Relaxed structures: Mn3Se2

Shear strain was applied to Mn3Se2 between [100] and [001]. The strain is the decrease of the right angle between them, in hundredths of a radian. Only the atoms relaxed in the strained cells.

Mn3Se2 (P4mm), spin-polarized, relaxed in r2SCAN (VASP) (doubtful):
{"group": "P4mm", "cell": {"a": 4.034, "c": 6.311}, "sites": [["Mn", "1a", 0, 0, 0.324], ["Mn", "2c", 0, 0.5, 0.9831], ["Se", "1a", 0, 0, 0.7242], ["Se", "1b", 0.5, 0.5, 0.2556]]}

Mn3Se2 (P4mm), spin-polarized, relaxed in WC (SIESTA) (doubtful):
{"group": "P4mm", "cell": {"a": 3.643, "c": 6.014}, "sites": [["Mn", "1a", 0, 0, 0.3038], ["Mn", "2c", 0, 0.5, 0.9831], ["Se", "1a", 0, 0, 0.7185], ["Se", "1b", 0.5, 0.5, 0.2814]]}

Mn3Se2 (P4mm), +2.25% shear strain between [100] and [001], spin-polarized, relaxed in PBEsol (VASP):
{"group": "Pm", "cell": {"a": 3.603, "b": 3.603, "c": 5.804, "beta": 91.29}, "sites": [["Mn", "1a", 0.4998, 0, 0.0132], ["Mn", "1a", 0.9957, 0, 0.6971], ["Mn", "1b", 0.0022, 0.5, 0.0132], ["Se", "1a", 0.0066, 0, 0.2797], ["Se", "1b", 0.4957, 0.5, 0.7269]]}

Mn3Se2 (P4mm), +2.25% shear strain between [100] and [001], spin-polarized, relaxed in WC (SIESTA) (doubtful):
{"group": "Pm", "cell": {"a": 3.643, "b": 3.643, "c": 6.015, "beta": 91.29}, "sites": [["Mn", "1a", 0.4976, 0, 0.0169], ["Mn", "1a", 0.9987, 0, 0.6959], ["Mn", "1b", 0.0016, 0.5, 0.0168], ["Se", "1a", 0.0042, 0, 0.2814], ["Se", "1b", 0.4979, 0.5, 0.719]]}

Mn3Se2 (P4mm), +4.5% shear strain between [100] and [001], spin-polarized, relaxed in PBEsol (VASP):
{"group": "Pm", "cell": {"a": 3.604, "b": 3.603, "c": 5.806, "beta": 92.58}, "sites": [["Mn", "1a", 0.4995, 0, 0.0132], ["Mn", "1a", 0.9914, 0, 0.6968], ["Mn", "1b", 0.0044, 0.5, 0.0132], ["Se", "1a", 0.0132, 0, 0.2797], ["Se", "1b", 0.4915, 0.5, 0.7271]]}

Mn3Se2 (P4mm), +4.5% shear strain between [100] and [001], spin-polarized, relaxed in WC (SIESTA) (doubtful):
{"group": "Pm", "cell": {"a": 3.644, "b": 3.643, "c": 6.016, "beta": 92.58}, "sites": [["Mn", "1a", 0.4953, 0, 0.0165], ["Mn", "1a", 0.9972, 0, 0.6962], ["Mn", "1b", 0.0034, 0.5, 0.0168], ["Se", "1a", 0.0085, 0, 0.2812], ["Se", "1b", 0.4957, 0.5, 0.7193]]}

Mn3Se2 (P4mm), +6.75% shear strain between [100] and [001], spin-polarized, relaxed in PBEsol (VASP):
{"group": "Pm", "cell": {"a": 3.605, "b": 3.603, "c": 5.807, "beta": 93.87}, "sites": [["Mn", "1a", 0.4992, 0, 0.0132], ["Mn", "1a", 0.9872, 0, 0.6964], ["Mn", "1b", 0.0067, 0.5, 0.0133], ["Se", "1a", 0.0198, 0, 0.2797], ["Se", "1b", 0.4871, 0.5, 0.7273]]}

Mn3Se2 (P4mm), +6.75% shear strain between [100] and [001], spin-polarized, relaxed in r2SCAN (VASP) (doubtful):
{"group": "Pm", "cell": {"a": 4.036, "b": 4.034, "c": 6.314, "beta": 93.87}, "sites": [["Mn", "1a", 0.5074, 0, 0.0169], ["Mn", "1a", 0.9678, 0, 0.6737], ["Mn", "1b", 0.0097, 0.5, 0.0174], ["Se", "1a", 0.0313, 0, 0.2771], ["Se", "1b", 0.4839, 0.5, 0.7449]]}

Mn3Se2 (P4mm), +6.75% shear strain between [100] and [001], spin-polarized, relaxed in WC (SIESTA) (doubtful):
{"group": "Pm", "cell": {"a": 3.645, "b": 3.643, "c": 6.018, "beta": 93.87}, "sites": [["Mn", "1a", 0.494, 0, 0.0164], ["Mn", "1a", 0.9936, 0, 0.6959], ["Mn", "1b", 0.0057, 0.5, 0.0168], ["Se", "1a", 0.0142, 0, 0.2813], ["Se", "1b", 0.4924, 0.5, 0.7197]]}
